Crystal record: V2FeGa (Ama2)

The starting structure is a calculated one from the Alexandria database (agm005761601).

r2SCAN: meta-GGA DFT (VASP), gave the structure
PBEsol: plane-wave DFT (VASP), relaxed for itself
RPA@r2SCAN: random-phase approximation (VASP), at the r2SCAN geometry

Computing times, on virtual CPUs of a shared Intel Xeon server
Method | k-points | One run
r2SCAN (VASP) | 9×9×9 | not given
r2SCAN (GPAW) | 9×9×9 | 4.6 min on 8 CPUs
PBEsol (VASP) | 9×9×9 | not given
TASK (VASP) | 9×9×9 | not given
RPA@r2SCAN (VASP) | n/a | not given
One run is the wall time to compute the 8-atom cell from scratch, at fixed geometry with those k-points, plus any analysis of its bands, orbitals and charges, which differs between methods. The RPA's time for a cell covers about twenty starts of its program, on the primitive cell and several k-meshes, which count as one run.

The properties listed below are for a state with no moment on Fe. The RPA's numerical error is about 5 meV per atom in a crystal with a clear gap and 15 in one without, or at times three times that, so it doesn't resolve smaller differences. Its formation energies count from magnetic elements whose own energies can be 0.1 to 0.2 eV per atom off. The density of states is a broadened average over interpolated bands, and can be 20% or more from the value at the Fermi level itself.

The crystal is orthorhombic (Ama2). Its primitive cell in extended XYZ format, in Å:
8
Lattice="4.584 0 0 0 3.3021 3.2705 0 -3.3021 3.2705" pbc="T T T"
V 0 0 0.001
V 2.292 0 0.001
V 1.146 0.772 2.433
V 3.438 -0.772 2.433
Fe 1.146 -0.848 4.047
Fe 3.438 0.848 4.047
Ga 1.146 1.598 4.869
Ga 3.438 -1.598 4.869

Property | Method and value
Formation energy (eV/atom) | r2SCAN gives −0.141, PBEsol gives −0.288, RPA@r2SCAN gives −0.240
Volume per atom (Å³) | r2SCAN gives 12.38, PBEsol gives 12.18
Density of states at E_F (states/eV per atom) | r2SCAN gives 0.61, PBEsol gives 0.64

It has no band gap in r2SCAN, and the states at the Fermi level are mainly V d and Fe d.

At 0 K, the machine-learned potential MACE-MPA-0 finds no imaginary vibration in a supercell of 64 atoms.